Relaxed structures: Pb3S2Se

Hydrostatic pressure was applied to Pb3S2Se. The atoms and the lattice relaxed at each pressure.

Pb3S2Se (I4/mmm), relaxed in HSE06 (VASP):
{"group": "I4/mmm", "cell": {"a": 4.271, "c": 18.103}, "sites": [["Pb", "2a", 0, 0, 0], ["Pb", "4e", 0, 0, 0.3301], ["S", "4e", 0, 0, 0.167], ["Se", "2b", 0, 0, 0.5]]}

Pb3S2Se (I4/mmm), relaxed in SCAN+rVV10 (VASP):
{"group": "I4/mmm", "cell": {"a": 4.248, "c": 17.996}, "sites": [["Pb", "2a", 0, 0, 0], ["Pb", "4e", 0, 0, 0.3301], ["S", "4e", 0, 0, 0.1664], ["Se", "2b", 0, 0, 0.5]]}

Pb3S2Se (I4/mmm), at 1 GPa, relaxed in HSE06 (VASP):
{"group": "I4/mmm", "cell": {"a": 4.246, "c": 17.996}, "sites": [["Pb", "2a", 0, 0, 0], ["Pb", "4e", 0, 0, 0.3302], ["S", "4e", 0, 0, 0.1668], ["Se", "2b", 0, 0, 0.5]]}

Pb3S2Se (I4/mmm), at 1 GPa, relaxed in PBEsol (VASP):
{"group": "I4/mmm", "cell": {"a": 4.202, "c": 17.804}, "sites": [["Pb", "2a", 0, 0, 0], ["Pb", "4e", 0, 0, 0.3301], ["S", "4e", 0, 0, 0.1664], ["Se", "2b", 0, 0, 0.5]]}

Pb3S2Se (I4/mmm), at 1 GPa, relaxed in r2SCAN (VASP):
{"group": "I4/mmm", "cell": {"a": 4.252, "c": 18.018}, "sites": [["Pb", "2a", 0, 0, 0], ["Pb", "4e", 0, 0, 0.3302], ["S", "4e", 0, 0, 0.1667], ["Se", "2b", 0, 0, 0.5]]}

Pb3S2Se (I4/mmm), at 1 GPa, relaxed in SCAN+rVV10 (VASP):
{"group": "I4/mmm", "cell": {"a": 4.224, "c": 17.901}, "sites": [["Pb", "2a", 0, 0, 0], ["Pb", "4e", 0, 0, 0.3302], ["S", "4e", 0, 0, 0.1663], ["Se", "2b", 0, 0, 0.5]]}

Pb3S2Se (I4/mmm), at 2 GPa, relaxed in HSE06 (VASP):
{"group": "I4/mmm", "cell": {"a": 4.223, "c": 17.898}, "sites": [["Pb", "2a", 0, 0, 0], ["Pb", "4e", 0, 0, 0.3302], ["S", "4e", 0, 0, 0.1667], ["Se", "2b", 0, 0, 0.5]]}

Pb3S2Se (I4/mmm), at 2 GPa, relaxed in PBEsol (VASP):
{"group": "I4/mmm", "cell": {"a": 4.179, "c": 17.711}, "sites": [["Pb", "2a", 0, 0, 0], ["Pb", "4e", 0, 0, 0.3302], ["S", "4e", 0, 0, 0.1663], ["Se", "2b", 0, 0, 0.5]]}

Pb3S2Se (I4/mmm), at 2 GPa, relaxed in r2SCAN (VASP):
{"group": "I4/mmm", "cell": {"a": 4.229, "c": 17.923}, "sites": [["Pb", "2a", 0, 0, 0], ["Pb", "4e", 0, 0, 0.3302], ["S", "4e", 0, 0, 0.1666], ["Se", "2b", 0, 0, 0.5]]}

Pb3S2Se (I4/mmm), at 2 GPa, relaxed in SCAN+rVV10 (VASP):
{"group": "I4/mmm", "cell": {"a": 4.202, "c": 17.81}, "sites": [["Pb", "2a", 0, 0, 0], ["Pb", "4e", 0, 0, 0.3302], ["S", "4e", 0, 0, 0.1662], ["Se", "2b", 0, 0, 0.5]]}

Pb3S2Se (I4/mmm), at 4 GPa, relaxed in HSE06 (VASP):
{"group": "I4/mmm", "cell": {"a": 4.181, "c": 17.721}, "sites": [["Pb", "2a", 0, 0, 0], ["Pb", "4e", 0, 0, 0.3303], ["S", "4e", 0, 0, 0.1664], ["Se", "2b", 0, 0, 0.5]]}

Pb3S2Se (I4/mmm), at 4 GPa, relaxed in PBEsol (VASP):
{"group": "I4/mmm", "cell": {"a": 4.137, "c": 17.534}, "sites": [["Pb", "2a", 0, 0, 0], ["Pb", "4e", 0, 0, 0.3301], ["S", "4e", 0, 0, 0.1661], ["Se", "2b", 0, 0, 0.5]]}

Pb3S2Se (I4/mmm), at 4 GPa, relaxed in r2SCAN (VASP):
{"group": "I4/mmm", "cell": {"a": 4.188, "c": 17.747}, "sites": [["Pb", "2a", 0, 0, 0], ["Pb", "4e", 0, 0, 0.3303], ["S", "4e", 0, 0, 0.1664], ["Se", "2b", 0, 0, 0.5]]}

Pb3S2Se (I4/mmm), at 4 GPa, relaxed in SCAN+rVV10 (VASP):
{"group": "I4/mmm", "cell": {"a": 4.162, "c": 17.64}, "sites": [["Pb", "2a", 0, 0, 0], ["Pb", "4e", 0, 0, 0.3304], ["S", "4e", 0, 0, 0.1664], ["Se", "2b", 0, 0, 0.5]]}
